Relaxed structures: TaNb2MoC2

In TaNb2MoC2, one Ta atom in 4 was replaced by Mn, Zr or Sn. All runs used one cell of 24 atoms, in which the atoms and the lattice relaxed.

TaNb2MoC2 (P3m1), relaxed in r2SCAN:
{"group": "P3m1", "cell": {"a": 3.112, "c": 9.738}, "sites": [["C", "1b", "1/3", "2/3", 0.5055], ["C", "1b", "1/3", "2/3", 0.9972], ["Mo", "1c", "2/3", "1/3", 0.6236], ["Nb", "1a", 0, 0, 0.8691], ["Nb", "1c", "2/3", "1/3", 0.1253], ["Ta", "1a", 0, 0, 0.3793]]}

TaNb2MoC2 (P3m1), relaxed in PBEsol:
{"group": "P3m1", "cell": {"a": 3.093, "c": 9.681}, "sites": [["C", "1b", "1/3", "2/3", 0.506], ["C", "1b", "1/3", "2/3", 0.9972], ["Mo", "1c", "2/3", "1/3", 0.6236], ["Nb", "1a", 0, 0, 0.8693], ["Nb", "1c", "2/3", "1/3", 0.1247], ["Ta", "1a", 0, 0, 0.3792]]}

TaNb2MoC2 (P3m1), relaxed in r2SCAN+rVV10:
{"group": "P3m1", "cell": {"a": 3.106, "c": 9.717}, "sites": [["C", "1b", "1/3", "2/3", 0.0028], ["C", "1b", "1/3", "2/3", 0.4945], ["Mo", "1c", "2/3", "1/3", 0.3761], ["Nb", "1a", 0, 0, 0.1312], ["Nb", "1c", "2/3", "1/3", 0.8744], ["Ta", "1a", 0, 0, 0.621]]}

TaNb2MoC2 (P3m1), relaxed in HSEsol:
{"group": "P3m1", "cell": {"a": 3.081, "c": 9.648}, "sites": [["C", "1a", 0, 0, 0.0033], ["C", "1a", 0, 0, 0.4934], ["Mo", "1b", "1/3", "2/3", 0.3767], ["Nb", "1b", "1/3", "2/3", 0.8756], ["Nb", "1c", "2/3", "1/3", 0.1309], ["Ta", "1c", "2/3", "1/3", 0.6202]]}

TaNb2MoC2 (P3m1), relaxed in HSE06:
{"group": "P3m1", "cell": {"a": 3.097, "c": 9.697}, "sites": [["C", "1a", 0, 0, 0.5066], ["C", "1a", 0, 0, 0.9967], ["Mo", "1b", "1/3", "2/3", 0.6232], ["Nb", "1b", "1/3", "2/3", 0.1243], ["Nb", "1c", "2/3", "1/3", 0.8693], ["Ta", "1c", "2/3", "1/3", 0.3799]]}

Mn substituting for Ta in TaNb2MoC2 (P3m1), 1 in 4, spin-polarized, relaxed in r2SCAN:
{"group": "P3m1", "cell": {"a": 6.194, "c": 9.714}, "sites": [["C", "1c", "2/3", "1/3", 0.5041], ["C", "1c", "2/3", "1/3", 0.9994], ["C", "3d", 0.1664, 0.3328, 0.9971], ["C", "3d", 0.1673, 0.3347, 0.5038], ["Mn", "1a", 0, 0, 0.386], ["Mo", "1b", "1/3", "2/3", 0.6281], ["Mo", "3d", 0.3307, 0.1653, 0.6219], ["Nb", "1a", 0, 0, 0.8685], ["Nb", "1b", "1/3", "2/3", 0.1255], ["Nb", "3d", 0.3304, 0.1652, 0.1268], ["Nb", "3d", 0.5002, 0.0003, 0.8687], ["Ta", "3d", 0.001, 0.5005, 0.3779]]}

Mn substituting for Ta in TaNb2MoC2 (P3m1), 1 in 4, spin-polarized, relaxed in PBEsol:
{"group": "P3m1", "cell": {"a": 6.147, "c": 9.627}, "sites": [["C", "1c", "2/3", "1/3", 0.5041], ["C", "1c", "2/3", "1/3", 0.9999], ["C", "3d", 0.1655, 0.3311, 0.502], ["C", "3d", 0.1665, 0.3329, 0.9973], ["Mn", "1a", 0, 0, 0.3973], ["Mo", "1b", "1/3", "2/3", 0.6253], ["Mo", "3d", 0.3314, 0.1657, 0.6213], ["Nb", "1a", 0, 0, 0.8689], ["Nb", "1b", "1/3", "2/3", 0.1244], ["Nb", "3d", 0.3299, 0.1649, 0.1275], ["Nb", "3d", 0.5003, 0.0006, 0.8688], ["Ta", "3d", 0.0007, 0.5004, 0.3765]]}

Mn substituting for Ta in TaNb2MoC2 (P3m1), 1 in 4, spin-polarized, relaxed in r2SCAN+rVV10:
{"group": "P3m1", "cell": {"a": 6.181, "c": 9.691}, "sites": [["C", "1c", "2/3", "1/3", 0.5041], ["C", "1c", "2/3", "1/3", 0.9995], ["C", "3d", 0.1664, 0.3327, 0.9971], ["C", "3d", 0.1671, 0.3342, 0.5036], ["Mn", "1a", 0, 0, 0.3859], ["Mo", "1b", "1/3", "2/3", 0.6281], ["Mo", "3d", 0.3308, 0.1654, 0.6223], ["Nb", "1a", 0, 0, 0.8682], ["Nb", "1b", "1/3", "2/3", 0.1257], ["Nb", "3d", 0.3304, 0.1652, 0.1272], ["Nb", "3d", 0.5002, 0.0004, 0.8684], ["Ta", "3d", 0.0009, 0.5005, 0.3775]]}

Mn substituting for Ta in TaNb2MoC2 (P3m1), 1 in 4, spin-polarized, relaxed in HSEsol:
{"group": "P3m1", "cell": {"a": 6.135, "c": 9.639}, "sites": [["C", "1c", "2/3", "1/3", 0.5055], ["C", "1c", "2/3", "1/3", 0.9985], ["C", "3d", 0.1663, 0.3326, 0.9966], ["C", "3d", 0.1682, 0.3364, 0.5058], ["Mn", "1a", 0, 0, 0.382], ["Mo", "1b", "1/3", "2/3", 0.6288], ["Mo", "3d", 0.3307, 0.1654, 0.622], ["Nb", "1a", 0, 0, 0.8688], ["Nb", "1b", "1/3", "2/3", 0.1247], ["Nb", "3d", 0.3309, 0.1655, 0.1252], ["Nb", "3d", 0.5001, 0.0002, 0.8687], ["Ta", "3d", 0.0008, 0.5004, 0.379]]}

Mn substituting for Ta in TaNb2MoC2 (P3m1), 1 in 4, spin-polarized, relaxed in HSE06:
{"group": "P3m1", "cell": {"a": 6.17, "c": 9.693}, "sites": [["C", "1c", "2/3", "1/3", 0.5055], ["C", "1c", "2/3", "1/3", 0.9983], ["C", "3d", 0.1663, 0.3326, 0.9965], ["C", "3d", 0.1686, 0.3371, 0.5062], ["Mn", "1a", 0, 0, 0.3801], ["Mo", "1b", "1/3", "2/3", 0.6294], ["Mo", "3d", 0.3305, 0.1653, 0.6218], ["Nb", "1a", 0, 0, 0.8691], ["Nb", "1b", "1/3", "2/3", 0.1247], ["Nb", "3d", 0.3312, 0.1656, 0.1248], ["Nb", "3d", 0.5, 0.0001, 0.8689], ["Ta", "3d", 0.001, 0.5005, 0.3794]]}

Zr substituting for Ta in TaNb2MoC2 (P3m1), 1 in 4, relaxed in r2SCAN:
{"group": "P3m1", "cell": {"a": 6.243, "c": 9.794}, "sites": [["C", "1c", "2/3", "1/3", 0.5063], ["C", "1c", "2/3", "1/3", 0.9952], ["C", "3d", 0.1668, 0.3335, 0.9961], ["C", "3d", 0.1693, 0.3385, 0.5085], ["Mo", "1b", "1/3", "2/3", 0.6275], ["Mo", "3d", 0.3332, 0.1666, 0.6245], ["Nb", "1a", 0, 0, 0.8684], ["Nb", "1b", "1/3", "2/3", 0.1271], ["Nb", "3d", 0.0008, 0.5004, 0.8686], ["Nb", "3d", 0.336, 0.168, 0.122], ["Ta", "3d", 0.0003, 0.5002, 0.3811], ["Zr", "1a", 0, 0, 0.3731]]}

Zr substituting for Ta in TaNb2MoC2 (P3m1), 1 in 4, relaxed in PBEsol:
{"group": "P3m1", "cell": {"a": 6.2, "c": 9.735}, "sites": [["C", "1c", "2/3", "1/3", 0.5068], ["C", "1c", "2/3", "1/3", 0.995], ["C", "3d", 0.1668, 0.3335, 0.9963], ["C", "3d", 0.1689, 0.3377, 0.5087], ["Mo", "1b", "1/3", "2/3", 0.6272], ["Mo", "3d", 0.3331, 0.1666, 0.6244], ["Nb", "1a", 0, 0, 0.8689], ["Nb", "1b", "1/3", "2/3", 0.1264], ["Nb", "3d", 0.0008, 0.5004, 0.8688], ["Nb", "3d", 0.3363, 0.1681, 0.1216], ["Ta", "3d", 0.0003, 0.5001, 0.3811], ["Zr", "1a", 0, 0, 0.373]]}

Zr substituting for Ta in TaNb2MoC2 (P3m1), 1 in 4, relaxed in r2SCAN+rVV10:
{"group": "P3m1", "cell": {"a": 6.231, "c": 9.77}, "sites": [["C", "1c", "2/3", "1/3", 0.5063], ["C", "1c", "2/3", "1/3", 0.9952], ["C", "3d", 0.1668, 0.3335, 0.9961], ["C", "3d", 0.1692, 0.3385, 0.5085], ["Mo", "1b", "1/3", "2/3", 0.6278], ["Mo", "3d", 0.3333, 0.1666, 0.6248], ["Nb", "1a", 0, 0, 0.8681], ["Nb", "1b", "1/3", "2/3", 0.1273], ["Nb", "3d", 0.0007, 0.5004, 0.8684], ["Nb", "3d", 0.336, 0.168, 0.1222], ["Ta", "3d", 0.0003, 0.5002, 0.3808], ["Zr", "1a", 0, 0, 0.3729]]}

Zr substituting for Ta in TaNb2MoC2 (P3m1), 1 in 4, relaxed in HSEsol:
{"group": "P3m1", "cell": {"a": 6.177, "c": 9.706}, "sites": [["C", "1c", "2/3", "1/3", 0.5074], ["C", "1c", "2/3", "1/3", 0.9949], ["C", "3d", 0.1667, 0.3335, 0.9958], ["C", "3d", 0.1689, 0.3379, 0.5092], ["Mo", "1b", "1/3", "2/3", 0.6271], ["Mo", "3d", 0.3332, 0.1666, 0.6242], ["Nb", "1a", 0, 0, 0.8686], ["Nb", "1b", "1/3", "2/3", 0.1262], ["Nb", "3d", 0.0007, 0.5003, 0.8687], ["Nb", "3d", 0.3359, 0.1679, 0.1214], ["Ta", "3d", 0.0004, 0.5002, 0.3815], ["Zr", "1a", 0, 0, 0.3737]]}

Zr substituting for Ta in TaNb2MoC2 (P3m1), 1 in 4, relaxed in HSE06:
{"group": "P3m1", "cell": {"a": 6.21, "c": 9.754}, "sites": [["C", "1c", "2/3", "1/3", 0.5074], ["C", "1c", "2/3", "1/3", 0.9949], ["C", "3d", 0.1667, 0.3335, 0.9957], ["C", "3d", 0.169, 0.338, 0.5092], ["Mo", "1b", "1/3", "2/3", 0.627], ["Mo", "3d", 0.3333, 0.1666, 0.624], ["Nb", "1a", 0, 0, 0.8686], ["Nb", "1b", "1/3", "2/3", 0.126], ["Nb", "3d", 0.0007, 0.5003, 0.8688], ["Nb", "3d", 0.3358, 0.1679, 0.1212], ["Ta", "3d", 0.0004, 0.5002, 0.3817], ["Zr", "1a", 0, 0, 0.3739]]}

Sn substituting for Ta in TaNb2MoC2 (P3m1), 1 in 4, relaxed in r2SCAN:
{"group": "P3m1", "cell": {"a": 6.212, "c": 9.876}, "sites": [["C", "1c", "2/3", "1/3", 0.5095], ["C", "1c", "2/3", "1/3", 0.9927], ["C", "3d", 0.166, 0.3321, 0.9966], ["C", "3d", 0.168, 0.3361, 0.5102], ["Mo", "1b", "1/3", "2/3", 0.6339], ["Mo", "3d", 0.3291, 0.1646, 0.6261], ["Nb", "1a", 0, 0, 0.8696], ["Nb", "1b", "1/3", "2/3", 0.1261], ["Nb", "3d", 0.0009, 0.5004, 0.8695], ["Nb", "3d", 0.3406, 0.1703, 0.1203], ["Sn", "1a", 0, 0, 0.3381], ["Ta", "3d", 0.0041, 0.5021, 0.3873]]}

Sn substituting for Ta in TaNb2MoC2 (P3m1), 1 in 4, relaxed in PBEsol:
{"group": "P3m1", "cell": {"a": 6.172, "c": 9.82}, "sites": [["C", "1c", "2/3", "1/3", 0.5103], ["C", "1c", "2/3", "1/3", 0.9926], ["C", "3d", 0.1661, 0.3323, 0.9966], ["C", "3d", 0.1677, 0.3353, 0.5107], ["Mo", "1b", "1/3", "2/3", 0.6331], ["Mo", "3d", 0.3294, 0.1647, 0.6263], ["Nb", "1a", 0, 0, 0.87], ["Nb", "1b", "1/3", "2/3", 0.1253], ["Nb", "3d", 0.0008, 0.5004, 0.8697], ["Nb", "3d", 0.3405, 0.1703, 0.1198], ["Sn", "1a", 0, 0, 0.338], ["Ta", "3d", 0.0039, 0.5019, 0.3872]]}

Sn substituting for Ta in TaNb2MoC2 (P3m1), 1 in 4, relaxed in r2SCAN+rVV10:
{"group": "P3m1", "cell": {"a": 6.199, "c": 9.849}, "sites": [["C", "1c", "2/3", "1/3", 0.5094], ["C", "1c", "2/3", "1/3", 0.9927], ["C", "3d", 0.1661, 0.3321, 0.9967], ["C", "3d", 0.1679, 0.3358, 0.5101], ["Mo", "1b", "1/3", "2/3", 0.6338], ["Mo", "3d", 0.3294, 0.1647, 0.6264], ["Nb", "1a", 0, 0, 0.8694], ["Nb", "1b", "1/3", "2/3", 0.1265], ["Nb", "3d", 0.0008, 0.5004, 0.8693], ["Nb", "3d", 0.3406, 0.1703, 0.1207], ["Sn", "1a", 0, 0, 0.3386], ["Ta", "3d", 0.0039, 0.502, 0.3867]]}

Sn substituting for Ta in TaNb2MoC2 (P3m1), 1 in 4, relaxed in HSEsol:
{"group": "P3m1", "cell": {"a": 6.144, "c": 9.789}, "sites": [["C", "1c", "2/3", "1/3", 0.5109], ["C", "1c", "2/3", "1/3", 0.9924], ["C", "3d", 0.1661, 0.3321, 0.9963], ["C", "3d", 0.1672, 0.3345, 0.5106], ["Mo", "1b", "1/3", "2/3", 0.6333], ["Mo", "3d", 0.3292, 0.1646, 0.626], ["Nb", "1a", 0, 0, 0.87], ["Nb", "1b", "1/3", "2/3", 0.125], ["Nb", "3d", 0.0008, 0.5004, 0.8696], ["Nb", "3d", 0.3403, 0.1702, 0.1198], ["Sn", "1a", 0, 0, 0.338], ["Ta", "3d", 0.004, 0.502, 0.3879]]}

Sn substituting for Ta in TaNb2MoC2 (P3m1), 1 in 4, relaxed in HSE06:
{"group": "P3m1", "cell": {"a": 6.177, "c": 9.84}, "sites": [["C", "1c", "2/3", "1/3", 0.5109], ["C", "1c", "2/3", "1/3", 0.9923], ["C", "3d", 0.1661, 0.3321, 0.9962], ["C", "3d", 0.1674, 0.3348, 0.5107], ["Mo", "1b", "1/3", "2/3", 0.6337], ["Mo", "3d", 0.329, 0.1645, 0.6257], ["Nb", "1a", 0, 0, 0.8701], ["Nb", "1b", "1/3", "2/3", 0.1248], ["Nb", "3d", 0.0009, 0.5004, 0.8698], ["Nb", "3d", 0.3403, 0.1702, 0.1195], ["Sn", "1a", 0, 0, 0.3378], ["Ta", "3d", 0.0041, 0.5021, 0.3882]]}
